Monoclinic CuAlI3Br from first principles

CuAlI3Br was derived from CuGaBr4 (C2/m; itself made from CdCl2 by substitution) by replacing 75% of the Br by I in an ordered pattern, then replacing Ga by Al.

GPAW relaxed the cell in PBE+D3(BJ), with GPAW's PBE PAW data sets, plane waves to 550 eV, Gaussian smearing of 0.02 eV, D3(BJ) dispersion. That geometry also served for r2SCAN (VASP).

Computing times, on virtual CPUs of a shared server
Method | k-points | One run
PBE+D3(BJ) (GPAW) | 6×6×4 | 3 min on 2 CPUs
r2SCAN (VASP) | 6×6×4 | not given
One run is the wall time to compute the 6-atom cell from scratch, at fixed geometry with those k-points, plus any analysis of its bands, orbitals and charges, which differs between methods.

A machine-learned potential finds that this structure, once disturbed, distorts and gains at least 8 meV per atom. Spin-orbit coupling is left out of the properties listed below, though the crystal holds I. The formation energy's elemental references include the Br2 molecule and the I2 molecule.

{"space_group": "Cm (No. 8)", "abc_angstrom": [13.149, 3.893, 7.002], "angles": [90, 100.33, 90], "sites": [["Cu", "2a", 0.984, 0, 0.9692], ["Al", "2a", 0.5097, 0, 0.5034], ["Br", "2a", 0.1199, 0, 0.4061], ["I", "2a", 0.3893, 0, 0.1445], ["I", "2a", 0.6221, 0, 0.8667], ["I", "2a", 0.8751, 0, 0.61]]}

Band gap (eV): PBE+D3(BJ) gives 0.60, r2SCAN gives 0.87
Formation energy (eV/atom): PBE+D3(BJ) gives −0.741
Volume per atom (Å³): PBE+D3(BJ) gives 29.39
Harmonic-mean electron mass (m_e): PBE+D3(BJ) gives 0.654
Harmonic-mean hole mass (m_e): PBE+D3(BJ) gives 0.89

In PBE+D3(BJ) the gap is indirect; the valence edge is mainly Cu d and I p; the conduction edge is mainly Al s and I p.